Relaxed structures: TiCo

The crystal structure of TiCo was changed from P-6m2 to CsCl type or CuPt type. The composition was held, and the atoms and the lattice relaxed within each structure's symmetry.

TiCo (P-6m2), unstable to distortion according to a learned potential, relaxed in PBE (VASP):
{"group": "P-6m2", "cell": {"a": 2.876, "c": 3.781}, "sites": [["Co", "1e", "2/3", "1/3", 0], ["Ti", "1b", 0, 0, 0.5]]}

TiCo (R-3m), unstable to distortion according to a learned potential, relaxed in PBE (VASP):
{"group": "R-3m", "cell": {"a": 2.879, "c": 11.295}, "sites": [["Co", "3b", 0, 0, 0.5], ["Ti", "3a", 0, 0, 0]]}

TiCo (R-3m), unstable to distortion according to a learned potential, relaxed in LDA (Quantum ESPRESSO):
{"group": "R-3m", "cell": {"a": 2.817, "c": 10.975}, "sites": [["Co", "3b", 0, 0, 0.5], ["Ti", "3a", 0, 0, 0]]}
